Relaxed structures: TaVO5

Hydrostatic pressure was applied to TaVO5. The atoms and the lattice relaxed at each pressure.

TaVO5 (P21/m), at 5 GPa, relaxed in r2SCAN (VASP):
{"group": "P2_1/m", "cell": {"a": 3.863, "b": 3.693, "c": 12.32, "beta": 90.28}, "sites": [["O", "2e", 0.0002, 0.25, 0.9343], ["O", "2e", 0.0013, 0.25, 0.2676], ["O", "2e", 0.0066, 0.75, 0.4344], ["O", "2e", 0.4927, 0.75, 0.5917], ["O", "2e", 0.494, 0.25, 0.1125], ["Ta", "2e", 0.0167, 0.75, 0.8857], ["V", "2e", 0.0929, 0.25, 0.408]]}

TaVO5 (P21/m), at 5 GPa, relaxed in PBEsol (VASP):
{"group": "P2_1/m", "cell": {"a": 3.855, "b": 3.686, "c": 12.298, "beta": 90.25}, "sites": [["O", "2e", 0.0001, 0.25, 0.935], ["O", "2e", 0.0041, 0.25, 0.268], ["O", "2e", 0.0084, 0.75, 0.434], ["O", "2e", 0.4895, 0.75, 0.5914], ["O", "2e", 0.498, 0.25, 0.113], ["Ta", "2e", 0.006, 0.75, 0.8857], ["V", "2e", 0.0949, 0.25, 0.4085]]}

TaVO5 (P21/m), at 10 GPa, relaxed in r2SCAN (VASP):
{"group": "P2_1/m", "cell": {"a": 3.831, "b": 3.664, "c": 12.234, "beta": 90.21}, "sites": [["O", "2e", 0.0003, 0.25, 0.9347], ["O", "2e", 0.0027, 0.25, 0.2683], ["O", "2e", 0.007, 0.75, 0.4336], ["O", "2e", 0.4861, 0.75, 0.5911], ["O", "2e", 0.4963, 0.25, 0.1129], ["Ta", "2e", 0.0089, 0.75, 0.8853], ["V", "2e", 0.0963, 0.25, 0.4085]]}

TaVO5 (P21/m), at 10 GPa, relaxed in PBEsol (VASP):
{"group": "P2_1/m", "cell": {"a": 3.826, "b": 3.656, "c": 12.205, "beta": 90.23}, "sites": [["O", "2e", 0.0004, 0.25, 0.9353], ["O", "2e", 0.0042, 0.25, 0.2686], ["O", "2e", 0.0081, 0.75, 0.4331], ["O", "2e", 0.484, 0.75, 0.5909], ["O", "2e", 0.4981, 0.25, 0.1133], ["Ta", "2e", 0.0047, 0.75, 0.8853], ["V", "2e", 0.0974, 0.25, 0.4091]]}

TaVO5 (P21/m), at 20 GPa, relaxed in r2SCAN (VASP):
{"group": "P2_1/m", "cell": {"a": 3.785, "b": 3.613, "c": 12.068, "beta": 90.21}, "sites": [["O", "2e", 0.0008, 0.25, 0.9352], ["O", "2e", 0.0027, 0.25, 0.2694], ["O", "2e", 0.0065, 0.75, 0.4321], ["O", "2e", 0.4769, 0.75, 0.5903], ["O", "2e", 0.4948, 0.25, 0.1134], ["Ta", "2e", 0.0098, 0.75, 0.8847], ["V", "2e", 0.1012, 0.25, 0.4095]]}

TaVO5 (P21/m), at 20 GPa, relaxed in PBEsol (VASP):
{"group": "P2_1/m", "cell": {"a": 3.779, "b": 3.603, "c": 12.032, "beta": 90.23}, "sites": [["O", "2e", 0.0009, 0.25, 0.9358], ["O", "2e", 0.004, 0.25, 0.2699], ["O", "2e", 0.0073, 0.75, 0.4315], ["O", "2e", 0.474, 0.75, 0.5899], ["O", "2e", 0.4959, 0.25, 0.114], ["Ta", "2e", 0.0074, 0.75, 0.8846], ["V", "2e", 0.103, 0.25, 0.4102]]}
